Relaxed structures: YRh2

In YRh2, every Y atom was replaced by Sr or Ba. Each began in the structure of YRh2, and the atoms and the lattice relaxed within its symmetry.

YRh2 (Fd-3m), relaxed in r2SCAN+SOC (our DFT code):
{"group": "Fd-3m", "origin": 2, "cell": {"a": 7.499}, "sites": [["Rh", "16c", 0, 0, 0], ["Y", "8b", 0.125, 0.125, 0.625]]}

BaRh2 (Fd-3m), relaxed in PBE (VASP):
{"group": "Fd-3m", "origin": 2, "cell": {"a": 7.909}, "sites": [["Ba", "8b", 0.125, 0.125, 0.625], ["Rh", "16c", 0, 0, 0]]}
